Relaxed structures: La2CuO4

In La2CuO4, every La atom was replaced by Y, Sm or Bi. Each began in the structure of La2CuO4, and the atoms and the lattice relaxed within its symmetry.

La2CuO4 (I4/mmm), relaxed in PBE+D3(BJ) (CP2K):
{"group": "I4/mmm", "cell": {"a": 4.014, "c": 12.585}, "sites": [["Cu", "2a", 0, 0, 0], ["La", "4e", 0, 0, 0.3512], ["O", "4c", 0, 0.5, 0], ["O", "4d", 0, 0.5, 0.25]]}

Bi2CuO4 (I4/mmm), relaxed in PBEsol (VASP):
{"group": "I4/mmm", "cell": {"a": 3.917, "c": 12.363}, "sites": [["Bi", "4e", 0, 0, 0.3526], ["Cu", "2a", 0, 0, 0], ["O", "4c", 0, 0.5, 0], ["O", "4d", 0, 0.5, 0.25]]}

Bi2CuO4 (I4/mmm), relaxed in PBE+D3(BJ) (CP2K):
{"group": "I4/mmm", "cell": {"a": 3.968, "c": 12.544}, "sites": [["Bi", "4e", 0, 0, 0.3527], ["Cu", "2a", 0, 0, 0], ["O", "4c", 0, 0.5, 0], ["O", "4d", 0, 0.5, 0.25]]}

Sm2CuO4 (I4/mmm), held on the lattice of La2CuO4, spin-polarized, relaxed in PBEsol (VASP):
{"group": "I4/mmm", "cell": {"a": 3.961, "c": 12.494}, "sites": [["Cu", "2a", 0, 0, 0], ["O", "4c", 0, 0.5, 0], ["O", "4d", 0, 0.5, 0.25], ["Sm", "4e", 0, 0, 0.3501]]}
